Relaxed structures: Sc4SSe3Te2

In a sheet of Sc4SSe3Te2, one Te atom in 4 was replaced by As or Br. All runs used one cell of 20 atoms, in which the atoms and the in-plane lattice relaxed.

As substituting for Te in a sheet of Sc4SSe3Te2, 1 in 4, spin-polarized, relaxed in PBE (Quantum ESPRESSO):
20
Lattice="-3.8089 6.7715 0 -3.8089 -6.7715 0 0 0 19.5599" pbc="T T F"
Te -5.713 -1.122 6.369
As -1.904 -1.135 6.626
Se -3.806 -4.493 6.66
Se -3.811 2.278 6.66
Sc -1.904 1.103 8.006
Sc -5.713 1.178 8.011
Sc -3.749 -2.316 8.106
Sc -3.868 4.456 8.106
S -5.713 -3.377 9.787
Se -7.607 0.01 9.792
Se -3.82 0.01 9.792
S -5.713 3.375 9.799
Sc -3.814 -4.43 11.404
Sc -3.804 2.342 11.404
Sc -5.713 -1.186 11.481
Sc -1.904 -1.175 11.497
Se -3.806 -2.275 12.882
Se -3.812 4.497 12.882
Te -5.713 1.13 13.167
Te -1.904 1.129 13.166

Br substituting for Te in a sheet of Sc4SSe3Te2, 1 in 4, relaxed in PBE (Quantum ESPRESSO):
20
Lattice="-3.8708 6.7381 0 -3.8708 -6.7381 0 0 0 19.5599" pbc="T T F"
Te -5.806 -1.146 6.419
Se -3.885 -4.481 6.668
Br -1.935 -1.134 6.674
Se -3.856 2.257 6.668
Sc -5.806 1.172 8.07
Sc -1.935 1.241 8.103
Sc -3.92 -2.352 8.174
Sc -3.821 4.386 8.174
Se -3.863 -0.007 9.74
Se -0.008 -0.007 9.74
S -5.806 3.368 9.739
S -1.935 3.353 9.747
Sc -3.863 -4.417 11.4
Sc -3.878 2.321 11.4
Sc -5.806 -1.155 11.496
Sc -1.935 -1.167 11.487
Se -3.874 -2.252 12.843
Se -3.867 4.486 12.843
Te -5.806 1.136 13.111
Te -1.935 1.136 13.102
